Crystal record: K2WCuF6 (Fm-3m)

This crystal was derived from K2MoAgBr6 (Fm-3m) by replacing Mo by W, then replacing Br by F, then replacing Ag by Cu.

The geometry is from PBEsol (VASP, 520 eV cutoff) under symmetry constraints. Values from the machine-learned potential CHGNet 0.3.0 follow a separate relaxation.

Computing times, on virtual CPUs of a shared server
Method | k-points | One run
PBEsol (VASP) | 7×7×7 | 3.1 min on 2 CPUs
CHGNet 0.3.0 | n/a | under 1 s on 1 CPU
One run is the wall time to compute the 10-atom cell from scratch, at fixed geometry with those k-points, plus any analysis of its bands, orbitals and charges, which differs between methods.

A machine-learned potential finds that this structure, once disturbed, distorts and gains at least 25 meV per atom. Spin-orbit coupling is left out of the properties listed below, though the crystal holds W. The spins were started parallel, and another order may lie lower.

The crystal is cubic (Fm-3m). Its primitive cell in JSON:
{"lattice_angstrom": [[0.0, 4.2168, 4.2168], [4.2168, 0.0, 4.2168], [4.2168, 4.2168, 0.0]], "species": ["K", "K", "F", "F", "F", "F", "F", "F", "W", "Cu"], "fractional": [[0.75, 0.75, 0.75], [0.25, 0.25, 0.25], [0.7555, 0.2445, 0.2445], [0.2445, 0.2445, 0.7555], [0.2445, 0.7555, 0.7555], [0.2445, 0.7555, 0.2445], [0.7555, 0.2445, 0.7555], [0.7555, 0.7555, 0.2445], [0.0, 0.0, 0.0], [0.5, 0.5, 0.5]]}

At 0 K, CHGNet 0.3.0 finds it unstable, with imaginary vibration at the zone centre (down to 101i cm⁻¹).

Property | Method and value
Band gap (eV) | PBEsol gives 0.30
Formation energy (eV/atom) | PBEsol gives −2.038
Spin moment per atom (μB) | PBEsol gives 0.30
Volume per atom (Å³) | PBEsol gives 15.00, CHGNet 0.3.0 gives 16.26

In PBEsol the valence edge is mainly W d and Cu d; the conduction edge is mainly Cu s, F s and W s. Local-orbital PBE in the program SIESTA disagrees on the spin moment per atom, giving 0.00 μB.